Relaxed structures: MgCd3Te4

In MgCd3Te4, every Mg atom was replaced by Be, Zn or Hg. Each began in the structure of MgCd3Te4, and the atoms and the lattice relaxed within its symmetry.

MgCd3Te4 (Pmm2), relaxed in r2SCAN (our DFT code):
{"group": "Pmm2", "cell": {"a": 4.629, "b": 9.243, "c": 6.521}, "sites": [["Cd", "1b", 0, 0.5, 0.0014], ["Cd", "2h", 0.5, 0.2485, 0.4999], ["Mg", "1a", 0, 0, 0.9982], ["Te", "1c", 0.5, 0, 0.7569], ["Te", "1d", 0.5, 0.5, 0.749], ["Te", "2g", 0, 0.2466, 0.2474]]}

MgCd3Te4 (Pmm2), relaxed in AM05 (SIESTA):
{"group": "Pmm2", "cell": {"a": 4.622, "b": 9.232, "c": 6.506}, "sites": [["Cd", "1b", 0, 0.5, 0.0012], ["Cd", "2h", 0.5, 0.2497, 0.4999], ["Mg", "1a", 0, 0, 0.9985], ["Te", "1c", 0.5, 0, 0.7529], ["Te", "1d", 0.5, 0.5, 0.7501], ["Te", "2g", 0, 0.2484, 0.2488]]}

BeCd3Te4 (Pmm2), relaxed in r2SCAN (our DFT code):
{"group": "Pmm2", "cell": {"a": 4.443, "b": 8.949, "c": 6.376}, "sites": [["Be", "1a", 0, 0, 0.0079], ["Cd", "1b", 0, 0.5, 0.9993], ["Cd", "2h", 0.5, 0.2298, 0.5016], ["Te", "1c", 0.5, 0, 0.8047], ["Te", "1d", 0.5, 0.5, 0.7288], ["Te", "2g", 0, 0.2255, 0.2281]]}

BeCd3Te4 (Pmm2), relaxed in PBEsol (our DFT code):
{"group": "Pmm2", "cell": {"a": 4.4, "b": 8.851, "c": 6.306}, "sites": [["Be", "1a", 0, 0, 0.0061], ["Cd", "1b", 0, 0.5, 0.9998], ["Cd", "2h", 0.5, 0.2297, 0.5014], ["Te", "1c", 0.5, 0, 0.806], ["Te", "1d", 0.5, 0.5, 0.7291], ["Te", "2g", 0, 0.2253, 0.2281]]}

ZnCd3Te4 (Pmm2), relaxed in PBEsol (our DFT code):
{"group": "Pmm2", "cell": {"a": 4.509, "b": 9.033, "c": 6.381}, "sites": [["Cd", "1b", 0, 0.5, 0.0002], ["Cd", "2h", 0.5, 0.2406, 0.5004], ["Te", "1c", 0.5, 0, 0.7778], ["Te", "1d", 0.5, 0.5, 0.7407], ["Te", "2g", 0, 0.2383, 0.2396], ["Zn", "1a", 0, 0, 0.0014]]}

ZnCd3Te4 (Pmm2), relaxed in AM05 (SIESTA):
{"group": "Pmm2", "cell": {"a": 4.548, "b": 9.112, "c": 6.428}, "sites": [["Cd", "1b", 0, 0.5, 0.0002], ["Cd", "2h", 0.5, 0.2417, 0.5004], ["Te", "1c", 0.5, 0, 0.7757], ["Te", "1d", 0.5, 0.5, 0.7416], ["Te", "2g", 0, 0.2392, 0.2404], ["Zn", "1a", 0, 0, 0.001]]}

HgCd3Te4 (Pmm2), relaxed in r2SCAN (our DFT code):
{"group": "Pmm2", "cell": {"a": 4.648, "b": 9.284, "c": 6.548}, "sites": [["Cd", "1b", 0, 0.5, 0.9995], ["Cd", "2h", 0.5, 0.2502, 0.4999], ["Hg", "1a", 0, 0, 0], ["Te", "1c", 0.5, 0, 0.7487], ["Te", "1d", 0.5, 0.5, 0.7503], ["Te", "2g", 0, 0.2507, 0.2508]]}
